Relaxed structures: BaMoO4

In BaMoO4, every O atom was replaced by S or Se. Each began in the structure of BaMoO4, and the atoms and the lattice relaxed within its symmetry.

BaMoO4 (I41/a), relaxed in optPBE-vdW (VASP):
{"group": "I4_1/a", "origin": 2, "cell": {"a": 5.65, "c": 12.906}, "sites": [["Ba", "4b", 0, 0.25, 0.625], ["Mo", "4a", 0, 0.25, 0.125], ["O", "16f", 0.1196, 0.4844, 0.2023]]}

BaMoS4 (I41/a), relaxed in HSE06 (VASP):
{"group": "I4_1/a", "origin": 2, "cell": {"a": 6.456, "c": 16.487}, "sites": [["Ba", "4b", 0, 0.25, 0.625], ["Mo", "4a", 0, 0.25, 0.125], ["S", "16f", 0.1058, 0.0054, 0.7997]]}

BaMoS4 (I41/a), relaxed in optPBE-vdW (VASP):
{"group": "I4_1/a", "origin": 2, "cell": {"a": 6.508, "c": 16.4}, "sites": [["Ba", "4b", 0, 0.25, 0.625], ["Mo", "4a", 0, 0.25, 0.125], ["S", "16f", 0.1098, 0.0059, 0.7983]]}

BaMoSe4 (I41/a), unstable to distortion according to a learned potential, relaxed in HSE06 (VASP):
{"group": "I4_1/a", "origin": 2, "cell": {"a": 6.701, "c": 17.352}, "sites": [["Ba", "4b", 0, 0.25, 0.625], ["Mo", "4a", 0, 0.25, 0.125], ["Se", "16f", 0.1077, 0.0098, 0.7988]]}

BaMoSe4 (I41/a), unstable to distortion according to a learned potential, relaxed in optPBE-vdW (VASP):
{"group": "I4_1/a", "origin": 2, "cell": {"a": 6.77, "c": 17.264}, "sites": [["Ba", "4b", 0, 0.25, 0.625], ["Mo", "4a", 0, 0.25, 0.125], ["Se", "16f", 0.1118, 0.0104, 0.7973]]}
